Computed properties of Mg2NiAl3 (P63/mmc)

The starting structure is a calculated one from the Alexandria database (agm002344193).

How was it computed?
Structure relaxed by r2SCAN in our DFT code. Relaxed separately: PBEsol (our DFT code).

Computing times, on virtual CPUs of a shared AMD EPYC server
Method | k-points | One run
r2SCAN (our DFT code) | 7×7×4 | 34 s on 1 CPU
PBEsol (our DFT code) | 7×7×4 | 20 s on 1 CPU
r2SCAN+rVV10 (VASP) | 7×7×4 | not given
TASK (VASP) | 7×7×4 | not given
HSE06 (our DFT code) | 7×7×4 | 69 s on 6 CPUs
HISS+SOC (our DFT code) | 7×7×4 | 4 min on 16 CPUs
PBEsol+DMFT (w2dynamics) | 8×8×4 | not given
One run is the wall time to compute the 12-atom cell from scratch, at fixed geometry with those k-points, plus any analysis of its bands, orbitals and charges, which differs between methods. DMFT's k-points and times are for primitive cells, which can have fewer atoms, and one run covers its bands and all the iterations of its loop.

The properties listed below are for a state with no moment on Ni. The resistivity is only the part that phonons cause in a perfect, ordered crystal, by the Boltzmann equation with harmonic phonons and no thermal expansion. In tests, half of 74 compounds measured 1.1 to 2 times r2SCAN's value, or 1.2 to 2.1 times PBEsol's, in part from their defects. A quarter measured more, carbides often several times as much, and a few about a third less than was computed. The mean over directions is the inverse of the mean conductivity, and is near a polycrystal's value.

What does the calculation predict?
Property | r2SCAN | PBEsol
Formation energy (eV/atom) | −0.258 | −0.238
Volume per atom (Å³) | 16.14 | 16.13
Resistivity from phonons at 300 K (mean over directions), in μΩ cm | 10.8 | 11.5
Bulk modulus (GPa) | n/a | 86

It has no band gap in r2SCAN. It has none in HSE06 or HISS+SOC either. The force field EAM disagrees on the volume per atom, giving 17.43 Å³. Dynamical mean-field theory (PBEsol+DMFT in w2dynamics; U = 8.5 eV and J = 0.93 eV on Ni d) describes the paramagnet at 600 K. Such results depend on U and J. The paramagnet is a Fermi liquid. It has a mass enhancement of 1.0 and no large unscreened d moment.

What is known of its stability?
At 0 K, r2SCAN finds no imaginary vibration in a supercell of 96 atoms.

Where are the atoms?
The crystal is hexagonal (P63/mmc). Its primitive cell in extended XYZ format, in Å:
12
Lattice="5.2423 0 0 -2.6212 4.54 0 0 0 8.138" pbc="T T T"
Mg 0 3.027 0.485
Mg 2.621 1.513 7.653
Mg 2.621 1.513 4.554
Mg 0 3.027 3.584
Al 2.621 3.046 2.034
Al 0 1.494 6.104
Al -1.328 3.793 6.104
Al 3.949 0.747 2.034
Al 1.293 0.747 2.034
Al 1.328 3.793 6.104
Ni 0 0 0
Ni 0 0 4.069